Monoclinic TiMoPt2Ni2 from first principles

The starting structure is that of VNi2 (Immm), with half of the Ni replaced by Pt and V replaced by equal parts of Ti and Mo in one ordered arrangement.

Method
We optimised the atoms and lattice with plane-wave PBEsol, keeping the symmetry. For comparison we relaxed it with the machine-learned potential MACE-MPA-0.

Computing times, on virtual CPUs of a shared Intel Xeon (Granite Rapids) server
Method | k-points | One run
PBEsol | 15×15×15 | 82 s on 16 CPUs
r2SCAN | 15×15×15 | 3.8 min on 4 CPUs
MACE-MPA-0 | n/a | under 1 s on 1 CPU
One run is the wall time to compute the 6-atom cell from scratch, at fixed geometry with those k-points, plus any analysis of its bands, orbitals and charges, which differs between methods.

The density of states is a broadened average over interpolated bands, and can be 20% or more from the value at the Fermi level itself. The properties listed below are for a state with no moment on Ni.

Properties
Property | PBEsol | MACE-MPA-0
Formation energy (eV/atom) | −0.499 | −0.458
Volume per atom (Å³) | 13.45 | 14.00
Bulk modulus (GPa) | n/a | 231
Density of states at E_F (states/eV per atom) | 0.68 | n/a

It has no band gap in PBEsol. The force field EAM has no result, as it relaxes the parent to another structure.

Stability
At 0 K, MACE-MPA-0 finds no imaginary vibration in a supercell of 48 atoms.

Structure
{"space_group": "Cm (No. 8)", "abc_angstrom": [8.853, 2.733, 7.327], "angles": [90, 114.41, 90], "sites": [["Ti", "2a", 0.0048, 0, 0.502], ["Ni", "2a", 0.6645, 0, 0.8318], ["Ni", "2a", 0.6618, 0, 0.3317], ["Mo", "2a", 0.0047, 0, 0.0028], ["Pt", "2a", 0.3323, 0, 0.6636], ["Pt", "2a", 0.3319, 0, 0.1681]]}